Relaxed structures: ZrTiGeSi3

Biaxial strain was applied to ZrTiGeSi3 in the (001) plane. Positive strain is tensile. Indices refer to the conventional cell of the ordered crystal (C2). The atoms and the rest of the lattice relaxed, so that the only stress is the imposed one.

ZrTiGeSi3 (C2), -2% biaxial strain in the (001) plane, relaxed in LDA (GPAW):
{"group": "C2", "cell": {"a": 4.841, "b": 8.27, "c": 5.006, "beta": 118.74}, "sites": [["Ge", "2a", 0, 0.1632, 0], ["Si", "2a", 0, 0.8387, 0], ["Si", "2b", 0, 0.5889, 0.5], ["Si", "2b", 0, 0.9079, 0.5], ["Ti", "2b", 0, 0.2512, 0.5], ["Zr", "2a", 0, 0.5001, 0]]}

ZrTiGeSi3 (C2), -1% biaxial strain in the (001) plane, relaxed in LDA (GPAW):
{"group": "C2", "cell": {"a": 4.89, "b": 8.354, "c": 5.007, "beta": 119.11}, "sites": [["Ge", "2a", 0, 0.1635, 0], ["Si", "2a", 0, 0.8385, 0], ["Si", "2b", 0, 0.5888, 0.5], ["Si", "2b", 0, 0.9078, 0.5], ["Ti", "2b", 0, 0.2513, 0.5], ["Zr", "2a", 0, 0.5001, 0]]}

ZrTiGeSi3 (C2), +1% biaxial strain in the (001) plane, relaxed in LDA (GPAW):
{"group": "C2", "cell": {"a": 4.989, "b": 8.523, "c": 5.011, "beta": 119.81}, "sites": [["Ge", "2a", 0, 0.1641, 0], ["Si", "2a", 0, 0.8381, 0], ["Si", "2b", 0, 0.5885, 0.5], ["Si", "2b", 0, 0.9075, 0.5], ["Ti", "2b", 0, 0.2517, 0.5], ["Zr", "2a", 0, 0.5001, 0]]}

ZrTiGeSi3 (C2), +2% biaxial strain in the (001) plane, relaxed in LDA (GPAW):
{"group": "C2", "cell": {"a": 5.039, "b": 8.607, "c": 5.012, "beta": 120.13}, "sites": [["Ge", "2a", 0, 0.1645, 0], ["Si", "2a", 0, 0.8379, 0], ["Si", "2b", 0, 0.5884, 0.5], ["Si", "2b", 0, 0.9074, 0.5], ["Ti", "2b", 0, 0.2519, 0.5], ["Zr", "2a", 0, 0.5, 0]]}

ZrTiGeSi3 (C2), +2% biaxial strain in the (001) plane, other dimensions held, relaxed in LDA (GPAW):
{"group": "C2", "cell": {"a": 5.039, "b": 8.607, "c": 5.034, "beta": 119.96}, "sites": [["Ge", "2a", 0, 0.1642, 0], ["Si", "2a", 0, 0.838, 0], ["Si", "2b", 0, 0.5885, 0.5], ["Si", "2b", 0, 0.9075, 0.5], ["Ti", "2b", 0, 0.2519, 0.5], ["Zr", "2a", 0, 0.4999, 0]]}
